Relaxed structures: TaNbPdS6

In TaNbPdS6, every S atom was replaced by Se or Te. Each began in the structure of TaNbPdS6, and the atoms and the lattice relaxed within its symmetry.

TaNbPdS6 (Cm), relaxed in r2SCAN+rVV10:
{"group": "Cm", "cell": {"a": 11.885, "b": 3.28, "c": 9.982, "beta": 115.74}, "sites": [["Nb", "2a", 0.1846, 0.5, 0.2928], ["Pd", "2a", 0.0005, 0, 0.0007], ["S", "2a", 0.0118, 0, 0.2405], ["S", "2a", 0.16, 0.5, 0.5412], ["S", "2a", 0.2177, 0, 0.1267], ["S", "2a", 0.283, 0.5, 0.8728], ["S", "2a", 0.3398, 0, 0.46], ["S", "2a", 0.4874, 0.5, 0.7592], ["Ta", "2a", 0.3152, 0, 0.7062]]}

TaNbPdSe6 (Cm), relaxed in r2SCAN+rVV10:
{"group": "Cm", "cell": {"a": 12.616, "b": 3.382, "c": 10.487, "beta": 116.48}, "sites": [["Nb", "2a", 0.3202, 0, 0.7106], ["Pd", "2a", 0.4995, 0.5, 0.9992], ["Se", "2a", 0.0079, 0, 0.2386], ["Se", "2a", 0.1595, 0.5, 0.5389], ["Se", "2a", 0.2166, 0, 0.1258], ["Se", "2a", 0.2827, 0.5, 0.8747], ["Se", "2a", 0.3402, 0, 0.4602], ["Se", "2a", 0.4932, 0.5, 0.7615], ["Ta", "2a", 0.1802, 0.5, 0.2905]]}

TaNbPdSe6 (Cm), held on the lattice of TaNbPdS6, relaxed in r2SCAN+rVV10:
{"group": "Cm", "cell": {"a": 11.885, "b": 3.28, "c": 9.982, "beta": 115.73}, "sites": [["Nb", "2a", 0.1781, 0.5, 0.286], ["Pd", "2a", 0.0004, 0, 0.0008], ["Se", "2a", 0.0012, 0, 0.7574], ["Se", "2a", 0.1522, 0.5, 0.5398], ["Se", "2a", 0.2259, 0, 0.1202], ["Se", "2a", 0.2748, 0.5, 0.8794], ["Se", "2a", 0.3481, 0, 0.4605], ["Se", "2a", 0.498, 0.5, 0.243], ["Ta", "2a", 0.3215, 0, 0.713]]}

TaNbPdSe6 (Cm), held on the lattice of TaNbPdS6, relaxed in rVV10:
{"group": "Cm", "cell": {"a": 11.927, "b": 3.311, "c": 10.101, "beta": 115.5}, "sites": [["Nb", "2a", 0.3227, 0, 0.7146], ["Pd", "2a", 0.4996, 0.5, 0.9993], ["Se", "2a", 0.0041, 0, 0.7564], ["Se", "2a", 0.1504, 0.5, 0.5398], ["Se", "2a", 0.2279, 0, 0.1212], ["Se", "2a", 0.2715, 0.5, 0.879], ["Se", "2a", 0.3493, 0, 0.4602], ["Se", "2a", 0.4967, 0.5, 0.2433], ["Ta", "2a", 0.1778, 0.5, 0.2863]]}
